Relaxed structures: Ga5AlN6

In Ga5AlN6, a fraction x of the Ga atoms was replaced by In. Every composition used one cell of 12 atoms with 5 of these sites, and the atoms and the lattice relaxed.

In3Ga2AlN6 (Cm), relaxed in r2SCAN (VASP):
{"group": "Cm", "cell": {"a": 5.816, "b": 10.053, "c": 5.397, "beta": 90.05}, "sites": [["Al", "2a", 0.4935, 0.5, 0.4964], ["Ga", "4b", 0.337, 0.3381, 0.9996], ["In", "2a", 0.3223, 0, 0.9957], ["In", "4b", 0.0054, 0.3296, 0.4959], ["N", "2a", 0.3024, 0, 0.3979], ["N", "2a", 0.4716, 0.5, 0.8501], ["N", "4b", 0.0128, 0.3206, 0.8985], ["N", "4b", 0.3499, 0.3497, 0.361]]}

In3Ga2AlN6 (Cm), relaxed in PBEsol (Quantum ESPRESSO):
{"group": "Cm", "cell": {"a": 5.803, "b": 10.032, "c": 5.397, "beta": 90.05}, "sites": [["Al", "2a", 0.0065, 0, 0.5032], ["Ga", "4b", 0.1631, 0.1621, 0.0003], ["In", "2a", 0.1773, 0.5, 0.0041], ["In", "4b", 0.4947, 0.1704, 0.5034], ["N", "2a", 0.0283, 0, 0.1488], ["N", "2a", 0.1966, 0.5, 0.6031], ["N", "4b", 0.1506, 0.1508, 0.6397], ["N", "4b", 0.4872, 0.1794, 0.102]]}
